Trigonal ZrTiSn2S4Se4 from first principles

This crystal was derived from HfSnS2Se2 (P3m1; itself made from SnS2 by substitution) by making a 1 + 1 superlattice of Hf and Zr (0001) planes (on the ordered crystal's own axes), then replacing Hf by Ti.

How was it computed?
The geometry is from rev-vdW-DF2 (VASP, 500 eV cutoff) under symmetry constraints.

Computing times, on virtual CPUs of a shared server
Method | k-points | One run
rev-vdW-DF2 (VASP) | 9×9×1 | 2.4 min on 8 CPUs
LAK (VASP) | 9×9×1 | 24 min on 2 CPUs
One run is the wall time to compute the 12-atom cell from scratch, at fixed geometry with those k-points, plus any analysis of its bands, orbitals and charges, which differs between methods.

A machine-learned potential finds that this structure, once disturbed, distorts and gains at least 5 meV per atom. The formation energy's elemental references include the S8 molecule.

What does the calculation predict?
Method | Band gap (eV) | Formation energy (eV/atom) | Volume per atom (Å³)
rev-vdW-DF2 | 0.16 | −0.910 | 23.72

The rev-vdW-DF2 gap is so narrow that the bands may be crossed or inverted.

Where are the atoms?
The crystal is trigonal, P3m1 (No. 156), with a = 3.701 Å, c = 24.002 Å. Its sites are S 1c (2/3, 1/3, 0.3768), 1c (2/3, 1/3, 0.8827), 1a (0, 0, 0.4968), 1a (0, 0, 0.9901); Se 1b (1/3, 2/3, 0.1153), 1b (1/3, 2/3, 0.6241), 1a (0, 0, 0.2528), 1a (0, 0, 0.7617); Sn 1c (2/3, 1/3, 0.1840), 1c (2/3, 1/3, 0.6928); Zr 1b (1/3, 2/3, 0.4368); Ti 1b (1/3, 2/3, 0.9363). Zr has 6 S at 2.58 Å; Ti has 6 S at 2.49 to 2.50 Å; Sn has 6 Se at 2.70 Å.